Relaxed structures: TbRuGa3

In TbRuGa3, one Ru atom in 6 was replaced by Cu or Ag. All runs used one cell of 30 atoms, in which the atoms and the lattice relaxed.

TbRuGa3 (Pm-3m), spin-polarized, relaxed in r2SCAN:
{"group": "Pm-3m", "cell": {"a": 6.377}, "sites": [["Ga", "1b", 0.5, 0.5, 0.5], ["Ga", "8g", 0.2099, 0.2099, 0.2099], ["Ru", "3d", 0, 0, 0.5], ["Tb", "3c", 0, 0.5, 0.5]]}

Cu substituting for Ru in TbRuGa3 (Pm-3m), 1 in 6, spin-polarized, relaxed in PBEsol:
{"group": "I4/mmm", "cell": {"a": 8.968, "c": 12.606}, "sites": [["Cu", "2b", 0, 0, 0.5], ["Ga", "4c", 0, 0.5, 0], ["Ga", "16n", 0, 0.2104, 0.1444], ["Ga", "16n", 0, 0.2131, 0.3557], ["Ru", "2a", 0, 0, 0], ["Ru", "8f", 0.25, 0.25, 0.25], ["Tb", "4d", 0, 0.5, 0.25], ["Tb", "8h", 0.2481, 0.2481, 0]]}

Cu substituting for Ru in TbRuGa3 (Pm-3m), 1 in 6, spin-polarized, relaxed in r2SCAN:
{"group": "I4/mmm", "cell": {"a": 9.041, "c": 12.7}, "sites": [["Cu", "2b", 0, 0, 0.5], ["Ga", "4c", 0, 0.5, 0], ["Ga", "16n", 0, 0.2083, 0.145], ["Ga", "16n", 0, 0.2113, 0.3542], ["Ru", "2a", 0, 0, 0], ["Ru", "8f", 0.25, 0.25, 0.25], ["Tb", "4d", 0, 0.5, 0.25], ["Tb", "8h", 0.2483, 0.2483, 0]]}

Ag substituting for Ru in TbRuGa3 (Pm-3m), 1 in 6, spin-polarized, relaxed in PBEsol:
{"group": "I4/mmm", "cell": {"a": 8.99, "c": 12.707}, "sites": [["Ag", "2b", 0, 0, 0.5], ["Ga", "4c", 0, 0.5, 0], ["Ga", "16n", 0, 0.2102, 0.1444], ["Ga", "16n", 0, 0.2171, 0.3532], ["Ru", "2a", 0, 0, 0], ["Ru", "8f", 0.25, 0.25, 0.25], ["Tb", "4d", 0, 0.5, 0.25], ["Tb", "8h", 0.247, 0.247, 0]]}

Ag substituting for Ru in TbRuGa3 (Pm-3m), 1 in 6, spin-polarized, relaxed in r2SCAN:
{"group": "I4/mmm", "cell": {"a": 9.061, "c": 12.814}, "sites": [["Ag", "2b", 0, 0, 0.5], ["Ga", "4c", 0, 0.5, 0], ["Ga", "16n", 0, 0.2082, 0.145], ["Ga", "16n", 0, 0.2151, 0.3514], ["Ru", "2a", 0, 0, 0], ["Ru", "8f", 0.25, 0.25, 0.25], ["Tb", "4d", 0, 0.5, 0.25], ["Tb", "8h", 0.2472, 0.2472, 0]]}
